Computed properties of Mg4CdHgSn2Se8 (Pm)

This crystal was built from Mg2HgZnS4 (R3m; itself made from ZnS by substitution) by replacing S by Se, then replacing 50% of the Hg by Cd in an ordered pattern, then replacing Zn by Sn.

How was it computed?
Structure relaxed by r2SCAN in the program VASP. Also run on that structure: the hybrid HSE06 (VASP).

Computing times, on virtual CPUs of a shared Intel Xeon server
Method | k-points | One run
r2SCAN (VASP) | 8×5×3 | not given
r2SCAN (GPAW) | 8×5×3 | 15 min on 8 CPUs
HSE06 (VASP) | 4×3×1 | not given
HSE12 (VASP) | 4×3×1 | not given
One run is the wall time to compute the 16-atom cell from scratch, at fixed geometry with those k-points, plus any analysis of its bands, orbitals and charges, which differs between methods.

An atom moved by 1.1 Å as the cell relaxed, so its bonds may not be those that it was built with. Spin-orbit coupling is left out of the properties listed below, though the crystal holds Hg.

Where are the atoms?
The crystal is monoclinic (Pm). Its primitive cell in extended XYZ format, in Å:
16
Lattice="-2.1101 -3.6547 0 -6.3023 3.6386 -0.6209 1.0805 -0.6239 -14.551" pbc="T T T"
Mg -1.223 -1.73 -7.509
Mg -3.321 1.918 -7.822
Mg -0.968 0.559 -10.99
Mg -5.176 0.552 -11.307
Se -5.786 3.341 -3.115
Se -3.692 -0.305 -2.781
Se -5.488 3.169 -7.131
Se -3.391 -0.479 -6.827
Se -1.032 -1.84 -10.092
Se -3.129 1.807 -10.41
Se -0.748 0.432 -13.573
Se -5.014 0.458 -13.898
Sn -3.569 2.06 -4.361
Sn -1.49 -1.576 -4.063
Cd -4.893 2.825 -15.01
Hg -2.824 -0.806 -14.626

What is known of its stability?
At 0 K, the machine-learned potential PET-MAD-S 1.6 finds no imaginary vibration in a supercell of 32 atoms.

What does the calculation predict?
Method | Band gap (eV) | Formation energy (eV/atom) | Volume per atom (Å³) | Harmonic-mean electron mass (m_e)
r2SCAN | 1.39 | −0.903 | 28.13 | 0.279
HSE06 | 1.77 | n/a | n/a | n/a

In r2SCAN the gap is indirect; the valence edge is mainly Se p. AK13 in the program VASP disagrees on the harmonic-mean electron mass, giving 0.485 m_e. PBEsol in the program VASP disagrees on the harmonic-mean electron mass, giving 0.173 m_e.